Relaxed structures: Ti3SiO8

One point defect at a time was put into Ti3SiO8: O vacancy (site 5 of 8); Ti vacancy (4-fold site); Ti interstitial. The perfect cell has 36 atoms. Its lattice was held, and the atoms relaxed.

A neutral O vacancy (site 5 of 8) in Ti3SiO8 (Cm), 36-atom cell, relaxed in r2SCAN:
35
Lattice="-1.8923 -3.6526 6.128 4.0761 1.8263 6.1066 -5.9684 5.4789 0.0214" pbc="T T T"
O -2.236 1.829 1.765
O -0.026 0.126 2.302
O -3.837 3.674 2.327
O -1.974 -0.01 3.937
O -1.967 3.676 3.885
O -3.94 1.83 4.043
O -3.961 5.565 4.004
Si -3.67 3.637 4.213
Si -3.678 0.044 4.275
O -5.47 3.669 4.266
Ti -0.157 -0.005 4.38
O 0.488 1.821 4.386
Si 2.292 1.818 4.433
Ti -0.176 3.649 4.356
O -3.495 3.7 5.878
O -3.517 -0.006 5.954
O 2.467 1.786 6.06
O -0.315 -0.089 6.19
O -6.3 1.915 6.173
O -0.371 3.651 6.179
Ti -3.619 3.654 7.638
Ti -3.638 0.001 7.735
Ti 2.319 1.82 7.838
Ti -0.092 -0.083 7.95
O 1.845 -0.044 7.933
Ti -6.068 1.91 7.929
O -4.126 1.859 7.876
Ti -0.124 3.648 7.929
O -1.924 -0.114 8.401
O -1.923 3.638 8.428
O 0.241 1.804 8.478
O 0.107 -0.091 10.148
O -3.924 3.643 10.087
O -1.4 1.815 10.435
Ti -2.114 3.661 10.455

A neutral O vacancy (site 5 of 8) in Ti3SiO8 (Cm), 36-atom cell, relaxed in PBEsol:
35
Lattice="-1.8852 -3.6562 6.1064 4.0816 1.8281 6.0916 -5.9668 5.4843 0.0148" pbc="T T T"
O -2.229 1.829 1.765
O -0.022 0.122 2.283
O -3.832 3.677 2.307
O -1.964 -0.009 3.924
O -1.96 3.677 3.874
O -3.945 1.831 4.024
O -3.959 5.55 3.993
Si -3.67 3.648 4.203
O -5.472 3.672 4.242
Si -3.678 0.028 4.259
O 0.496 1.823 4.349
Ti -0.168 3.653 4.335
Ti -0.151 -0.005 4.353
Si 2.293 1.82 4.392
O -3.519 0 5.946
O -3.499 3.696 5.876
O 2.463 1.789 6.036
O -6.276 1.935 6.147
O -0.296 -0.089 6.167
O -0.352 3.64 6.154
Ti -3.615 3.657 7.636
Ti -3.637 0.003 7.723
Ti 2.323 1.82 7.811
Ti -0.083 -0.071 7.924
O 1.85 -0.042 7.918
Ti -6.055 1.901 7.9
O -4.118 1.862 7.868
Ti -0.105 3.65 7.905
O -1.912 -0.113 8.368
O 0.248 1.805 8.447
O -1.908 3.646 8.39
O -3.903 3.648 10.047
O 0.114 -0.066 10.123
O -1.401 1.82 10.401
Ti -2.091 3.665 10.41

A neutral Ti vacancy (4-fold site) in Ti3SiO8 (Cm), 36-atom cell, spin-polarized, relaxed in r2SCAN:
35
Lattice="-1.8923 -3.6526 6.128 4.0761 1.8263 6.1066 -5.9684 5.4789 0.0214" pbc="T T T"
O -2.286 1.821 1.684
Ti -1.709 0.042 1.826
O 0.022 0.011 2.337
O -3.882 3.653 2.335
O -1.951 -0.036 3.857
O -1.981 3.662 3.912
O -3.917 1.825 4.102
Si -3.666 3.643 4.083
O -3.957 5.486 4.14
Si -3.655 -0.037 4.283
Ti -0.134 0.006 4.387
O 0.453 1.825 4.385
O -5.424 3.65 4.371
Ti -0.188 3.663 4.354
O -3.735 3.623 5.837
O -3.381 -0.036 5.924
O 2.476 1.877 5.933
O -0.443 -0.082 6.17
O -6.328 1.942 6.184
O -0.486 3.618 6.166
O 1.857 0.152 7.558
Ti -3.562 0.01 7.695
O -4.096 1.749 7.797
Ti 0.009 -0.047 7.893
Ti -5.907 1.908 7.879
Ti -0.271 3.629 7.92
O -1.879 -0.011 8.448
O 0.19 1.811 8.53
O 0.224 -1.802 8.587
O -1.949 3.7 8.578
O 0.139 -0.019 10.223
Si 0.322 -1.818 10.336
O -3.918 3.619 10.311
Ti -1.996 3.599 10.427
O -1.374 1.805 10.534

A neutral Ti vacancy (4-fold site) in Ti3SiO8 (Cm), 36-atom cell, spin-polarized, relaxed in PBEsol:
35
Lattice="-1.8852 -3.6562 6.1064 4.0816 1.8281 6.0916 -5.9668 5.4843 0.0148" pbc="T T T"
O -2.273 1.815 1.672
Ti -1.7 0.011 1.786
O 0.033 0.005 2.299
O -3.853 3.656 2.312
O -1.948 -0.023 3.843
O -1.967 3.658 3.875
O -3.906 1.814 4.063
Si -3.668 3.633 4.087
O -3.953 5.482 4.107
Si -3.673 -0.006 4.242
O -5.446 3.651 4.318
Ti -0.17 3.671 4.327
Ti -0.133 0.003 4.358
O 0.465 1.825 4.38
O -3.737 3.637 5.809
O -3.429 -0.015 5.914
O 2.442 1.865 5.951
O -0.413 -0.075 6.146
O -0.467 3.624 6.133
O -6.216 1.954 6.171
O 1.863 0.098 7.621
Ti -3.567 0.002 7.712
O -4.049 1.765 7.782
Ti 0.022 -0.058 7.875
Ti -5.884 1.916 7.874
Ti -0.249 3.634 7.882
O -1.874 -0.037 8.408
O 0.194 1.813 8.477
O -1.921 3.73 8.52
O 0.229 -1.805 8.583
O 0.134 0.006 10.194
Si 0.356 -1.816 10.348
O -3.901 3.638 10.319
Ti -2.067 3.612 10.364
O -1.4 1.818 10.463

A neutral Ti interstitial in Ti3SiO8 (Cm), 36-atom cell, spin-polarized, relaxed in r2SCAN:
37
Lattice="-1.8923 -3.6526 6.128 4.0761 1.8263 6.1066 -5.9684 5.4789 0.0214" pbc="T T T"
O -1.909 1.84 1.659
O -0.079 -0.207 2.412
O -3.788 3.701 2.368
O -1.99 -0.071 3.898
O -1.944 3.7 3.872
O -3.843 1.832 4.038
O -3.95 5.487 4.114
Si 2.263 1.773 4.232
Si -3.687 0.073 4.276
Ti -6.145 1.863 4.345
Si -3.618 3.662 4.277
Ti -0.132 -0.043 4.378
O 0.441 1.788 4.44
O -5.38 3.622 4.386
Ti -0.125 3.672 4.381
O 2.536 1.943 5.912
O -3.315 3.647 5.916
O -3.419 -0.087 5.951
Ti -2.406 -1.823 6.205
O -0.704 -0.43 6.175
O -6.683 2.216 6.18
O -0.3 3.728 6.191
O 1.767 -0.081 7.681
O -4.202 1.937 7.724
Ti -3.498 3.667 7.671
Ti -0.185 -0.045 7.91
Ti -3.7 0.112 7.902
Ti 2.246 1.746 7.885
Ti -6.163 1.88 7.907
Ti 0.045 3.675 7.929
O -1.845 3.688 8.44
O -1.954 0.245 8.503
O 0.258 1.815 8.476
O 0.068 -1.828 8.558
O -3.879 3.695 9.986
O 0.091 0.014 10.201
O -1.385 1.924 10.561

A neutral Ti interstitial in Ti3SiO8 (Cm), 36-atom cell, spin-polarized, relaxed in PBEsol:
37
Lattice="-1.8852 -3.6562 6.1064 4.0816 1.8281 6.0916 -5.9668 5.4843 0.0148" pbc="T T T"
O -1.913 1.841 1.649
O -0.064 -0.233 2.415
O -3.794 3.704 2.355
O -1.98 -0.047 3.864
O -1.935 3.693 3.852
O -3.853 1.832 4.029
O -3.941 5.495 4.099
Si -3.681 0.054 4.247
Ti -6.121 1.866 4.324
Si -3.611 3.672 4.267
Ti -0.12 -0.045 4.368
O 0.457 1.792 4.431
O -5.369 3.628 4.386
Ti -0.109 3.672 4.356
O -3.402 -0.129 5.931
O 2.558 1.983 5.898
O -3.296 3.655 5.915
O -0.739 -0.472 6.152
O -6.718 2.256 6.152
O -0.264 3.731 6.183
Ti -2.408 -1.825 6.271
O 1.758 -0.073 7.638
O -4.211 1.93 7.665
Ti -3.501 3.672 7.669
Ti -0.187 -0.048 7.872
Ti -3.694 0.114 7.879
Ti 2.26 1.746 7.873
Ti -6.163 1.884 7.861
Ti 0.06 3.682 7.911
O 0.257 1.821 8.436
O -1.827 3.698 8.403
O 0.077 -1.831 8.513
O -1.939 0.274 8.474
O -3.857 3.683 9.918
O 0.113 0.012 10.134
Si 0.394 -1.87 10.319
O -1.372 1.919 10.538
